Cd4FeOSe4 (I-4)

The starting structure is a calculated one, made by putting other elements into a structure from the Materials Project or the Crystallography Open Database and relaxing it with the learned potential PET-OMat.

How was it computed?
Structure relaxed by r2SCAN in the program VASP. Relaxed separately: PBEsol (VASP) and the machine-learned potential SevenNet-l3i5.

Computing times, on virtual CPUs of a shared Intel Xeon server
Method | k-points | One run
r2SCAN (VASP) | 6×6×6 | not given
r2SCAN (GPAW) | 6×6×6 | 10 min on 8 CPUs
PBEsol (VASP) | 6×6×6 | not given
TPSS (VASP) | 6×6×6 | not given
SCAN+rVV10 (VASP) | 6×6×6 | not given
HSE06 (VASP) | 4×4×4 | not given
SevenNet-l3i5 | n/a | under 1 s on 1 CPU
PBEsol+DMFT (w2dynamics) | 8×8×8 | not given
One run is the wall time to compute the 10-atom cell from scratch, at fixed geometry with those k-points, plus any analysis of its bands, orbitals and charges, which differs between methods. DMFT's k-points and times are for primitive cells, which can have fewer atoms, and one run covers its bands and all the iterations of its loop.

The density of states is a broadened average over interpolated bands, and can be 20% or more from the value at the Fermi level itself. The spins were started parallel, and another order may lie lower. The k-mesh alone can make changes of about 3% in the density of states, so its trend here is hardly resolved. A review of the runs doubts the density of states and band gap from r2SCAN (VASP), SCAN+rVV10 (VASP) and TPSS (VASP), as the run may have ended in a false, metastable or unconverged electronic or spin state.

Where are the atoms?
{"space_group": "I-4 (No. 82)", "abc_angstrom": [9.179, 9.179, 5.861], "angles": [90, 90, 90], "sites": [["O", "2d", 0.5, 0, 0.25], ["Fe", "2a", 0, 0, 0], ["Se", "8g", 0.3019, 0.4058, 0.2667], ["Cd", "8g", 0.4136, 0.1816, 0.0387]]}

What does the calculation predict?
Property | r2SCAN | PBEsol | SevenNet-l3i5
Formation energy (eV/atom) | −0.705 | −0.499 | n/a
Spin moment per atom (μB) | 0.40 | 0.40 | n/a
Volume per atom (Å³) | 24.69 | 24.04 | 25.34
Bulk modulus (GPa) | n/a | n/a | 52
Density of states within 0.4 eV of E_F (states/eV per atom) | 0.28 | 0.32 | n/a

It has no band gap in r2SCAN, and the states at the Fermi level are mainly Fe d. In GPAW, r2SCAN gives a density of states within 0.4 eV of E_F of 0.13 states/eV per atom. Dynamical mean-field theory (PBEsol+DMFT in w2dynamics; U = 7.2 eV and J = 0.82 eV on Fe d; a static U of 8 eV on O p and 3 eV on Se p) describes the paramagnet at 600 K. Such results depend on U and J, and a gap is typically 0.6 eV off. The paramagnet is an insulator, whose states are 72% Fe d just below the gap and 80% just above. It has a gap of about 0.4 eV and unscreened d moments of up to 3.4 μB.

What is known of its stability?
At 0 K, SevenNet-l3i5 finds no imaginary vibration in a supercell of 80 atoms.